Relaxed structures: Pb4CdTeSe4

In Pb4CdTeSe4, every Cd atom was replaced by Mg, Zn or Hg. Each began in the structure of Pb4CdTeSe4, and the atoms and the lattice relaxed within its symmetry.

Pb4MgTeSe4 (I4/m), relaxed in PBEsol:
{"group": "I4/m", "cell": {"a": 9.593, "c": 6.069}, "sites": [["Mg", "2b", 0, 0, 0.5], ["Pb", "8h", 0.1046, 0.3086, 0], ["Se", "8h", 0.0997, 0.276, 0.5], ["Te", "2a", 0, 0, 0]]}

Pb4ZnTeSe4 (I4/m), unstable to distortion according to a learned potential, relaxed in PBEsol:
{"group": "I4/m", "cell": {"a": 9.516, "c": 6.044}, "sites": [["Pb", "8h", 0.1024, 0.3092, 0], ["Se", "8h", 0.0989, 0.2646, 0.5], ["Te", "2a", 0, 0, 0], ["Zn", "2b", 0, 0, 0.5]]}

Pb4HgTeSe4 (I4/m), unstable to distortion according to a learned potential, relaxed in PBEsol:
{"group": "I4/m", "cell": {"a": 9.665, "c": 6.048}, "sites": [["Hg", "2b", 0, 0, 0.5], ["Pb", "8h", 0.1031, 0.3101, 0], ["Se", "8h", 0.1018, 0.2918, 0.5], ["Te", "2a", 0, 0, 0]]}

Pb4MgTeSe4 (I4/m), held on the lattice of Pb4CdTeSe4, relaxed in r2SCAN:
{"group": "I4/m", "cell": {"a": 9.76, "c": 6.155}, "sites": [["Mg", "2b", 0, 0, 0.5], ["Pb", "8h", 0.1101, 0.3062, 0], ["Se", "8h", 0.0996, 0.2723, 0.5], ["Te", "2a", 0, 0, 0]]}

Pb4MgTeSe4 (I4/m), held on the lattice of Pb4CdTeSe4, relaxed in PBEsol:
{"group": "I4/m", "cell": {"a": 9.632, "c": 6.072}, "sites": [["Mg", "2b", 0, 0, 0.5], ["Pb", "8h", 0.1056, 0.3082, 0], ["Se", "8h", 0.0995, 0.2761, 0.5], ["Te", "2a", 0, 0, 0]]}
